Relaxed structures: ScCu2InO4

A uniaxial stress strained ScCu2InO4 along [100]. Positive strain is tensile. Indices refer to the conventional cell of the ordered crystal (P2/m). On the hexagonal axes of the simpler crystal in which Sc and In aren't told apart, [100] is of the type <10-10>. The atoms and the rest of the lattice relaxed, so that the only stress is the imposed one.

ScCu2InO4 (P2/m), -1.5% uniaxial strain along [100], relaxed in PBEsol (VASP):
{"group": "P2/m", "cell": {"a": 5.579, "b": 3.27, "c": 6.018, "beta": 107.46}, "sites": [["Cu", "1a", 0, 0, 0], ["Cu", "1e", 0.5, 0.5, 0], ["In", "1f", 0, 0.5, 0.5], ["O", "2m", 0.1127, 0, 0.3164], ["O", "2n", 0.4032, 0.5, 0.6822], ["Sc", "1g", 0.5, 0, 0.5]]}

ScCu2InO4 (P2/m), -3% uniaxial strain along [100], relaxed in PBEsol (VASP):
{"group": "P2/m", "cell": {"a": 5.494, "b": 3.284, "c": 6.027, "beta": 107.02}, "sites": [["Cu", "1a", 0, 0, 0], ["Cu", "1e", 0.5, 0.5, 0], ["In", "1f", 0, 0.5, 0.5], ["O", "2m", 0.1114, 0, 0.3153], ["O", "2n", 0.4047, 0.5, 0.6831], ["Sc", "1g", 0.5, 0, 0.5]]}

ScCu2InO4 (P2/m), -4.5% uniaxial strain along [100], relaxed in PBEsol (VASP):
{"group": "P2/m", "cell": {"a": 5.409, "b": 3.299, "c": 6.035, "beta": 106.59}, "sites": [["Cu", "1a", 0, 0, 0], ["Cu", "1e", 0.5, 0.5, 0], ["In", "1f", 0, 0.5, 0.5], ["O", "2m", 0.1097, 0, 0.3143], ["O", "2n", 0.4066, 0.5, 0.6841], ["Sc", "1g", 0.5, 0, 0.5]]}

ScCu2InO4 (P2/m), -4.5% uniaxial strain along [100], other dimensions held, relaxed in PBEsol (VASP):
{"group": "P2/m", "cell": {"a": 5.409, "b": 3.258, "c": 5.984, "beta": 107.11}, "sites": [["Cu", "1a", 0, 0, 0], ["Cu", "1e", 0.5, 0.5, 0], ["In", "1f", 0, 0.5, 0.5], ["O", "2m", 0.1093, 0, 0.3147], ["O", "2n", 0.4071, 0.5, 0.6838], ["Sc", "1g", 0.5, 0, 0.5]]}
